Relaxed structures: TaMoCo6

In TaMoCo6, every Ta atom was replaced by Al, Nb or W. Each began in the structure of TaMoCo6, and the atoms and the lattice relaxed within its symmetry.

WMoCo6 (P4/mmm), spin-polarized, relaxed in PBE (GPAW):
{"group": "P4/mmm", "cell": {"a": 3.595, "c": 7.19}, "sites": [["Co", "1c", 0.5, 0.5, 0], ["Co", "1d", 0.5, 0.5, 0.5], ["Co", "4i", 0, 0.5, 0.2505], ["Mo", "1b", 0, 0, 0.5], ["W", "1a", 0, 0, 0]]}
